Computed properties of Zr2MoN (Immm)

This crystal was built from Zr2TiN (Immm) by replacing Ti by Mo.

Structure relaxed by r2SCAN in our DFT code. Relaxed separately: PBEsol (our DFT code).

Computing times, on virtual CPUs of a shared AMD EPYC server
Method | k-points | One run
r2SCAN (our DFT code) | 12×12×12 | 66 s on 1 CPU
PBEsol (our DFT code) | 12×12×12 | 44 s on 1 CPU
mBEEF (VASP) | 12×12×12 | not given
LAK (VASP) | 12×12×12 | not given
HSE06 (our DFT code) | 10×10×10 | 58 s on 6 CPUs
HISS (our DFT code) | 10×10×10 | 61 s on 6 CPUs
One run is the wall time to compute the 4-atom cell from scratch, at fixed geometry with those k-points, plus any analysis of its bands, orbitals and charges, which differs between methods.

The plasma energy is the unscreened one, from the bands' slopes on the Fermi surface, which was sampled on a fine grid of its own, and not on the k-mesh. It is not the plasmon's energy, which is shifted by transitions between bands. Among metals that have been measured, Drude fits to optical data mostly come within 10% of such values for simple and noble metals. They are up to about 40% lower for transition metals and their compounds, and lower still for strongly correlated ones. The mean over directions is a root mean square. The product ρλ of resistivity and mean free path follows from the Fermi surface alone, which was sampled on a fine grid of its own, and not on the k-mesh. It assumes one mean free path λ for all electrons, and gives neither ρ nor λ by itself. The smaller it is, the less resistivity a thin film's or wire's surfaces add. As a guide to real films it is rough: among metals that have been measured, fits to resistivity against thickness match it for some, and are larger for most, at times tenfold. The mean over directions is a harmonic one.

The crystal is orthorhombic, Immm (No. 71), with a = 3.341 Å, b = 3.985 Å, c = 10.062 Å. Its sites are N 2d (0, 1/2, 0); Mo 2a (0, 0, 0); Zr 4i (0, 0, 0.3454).

At 0 K, PBEsol finds an imaginary vibration in a supercell of 256 atoms, which may only come from too few k-points.

Property | r2SCAN | PBEsol
Formation energy (eV/atom) | −0.725 | −0.746
Volume per atom (Å³) | 16.74 | 16.25
Drude plasma energy (mean over directions), in eV | 3.53 | 3.72
Resistivity times mean free path, ρλ (mean over directions), in 10⁻¹⁶ Ω m² | 13.8 | 12.9

It has no band gap in r2SCAN, and the states at the Fermi level are mainly Zr d and Mo d. It has none in HSE06 or HISS either.